Relaxed structures: Ni3Cu

Films of Ni3Cu with (100) faces were cut to different thicknesses. Each has the bulk's composition, and bare surfaces. The in-plane lattice was held at the bulk's, and all atoms relaxed.

The (100) surface of Ni3Cu (I4/mmm), 3.5 Å film, spin-polarized, relaxed in PBE (VASP):
8
Lattice="3.5481 0 0 0 7.0691 0 0 0 14.7741" pbc="T T F"
Cu 1.774 3.535 6.301
Ni 0 1.633 6.588
Ni 0 5.436 6.588
Ni 1.774 0 6.75
Ni 0 3.535 8.024
Ni 1.774 1.901 8.186
Ni 1.774 5.168 8.186
Cu 0 0 8.473

The (100) surface of Ni3Cu (I4/mmm), 5.3 Å film, spin-polarized, relaxed in PBE (VASP):
12
Lattice="3.5481 0 0 0 7.0691 0 0 0 16.5481" pbc="T T F"
Cu 1.774 3.535 6.467
Ni 1.774 0 6.565
Ni 0 1.745 6.562
Ni 0 5.324 6.562
Cu 0 0 8.274
Ni 1.774 1.783 8.274
Ni 0 3.535 8.274
Ni 1.774 5.286 8.274
Ni 1.774 0 9.983
Ni 0 1.745 9.986
Ni 0 5.324 9.986
Cu 1.774 3.535 10.081

The (100) surface of Ni3Cu (I4/mmm), 7.1 Å film, spin-polarized, relaxed in PBE (VASP):
16
Lattice="3.5481 0 0 0 7.0691 0 0 0 18.3222" pbc="T T F"
Cu 1.774 3.535 6.448
Ni 1.774 0 6.585
Ni 0 1.717 6.571
Ni 0 5.353 6.571
Ni 1.774 1.772 8.249
Ni 0 3.535 8.218
Ni 1.774 5.297 8.249
Cu 0 0 8.327
Cu 1.774 3.535 9.995
Ni 1.774 0 10.105
Ni 0 1.763 10.074
Ni 0 5.306 10.074
Ni 0 3.535 11.737
Ni 1.774 1.818 11.752
Ni 1.774 5.251 11.752
Cu 0 0 11.875
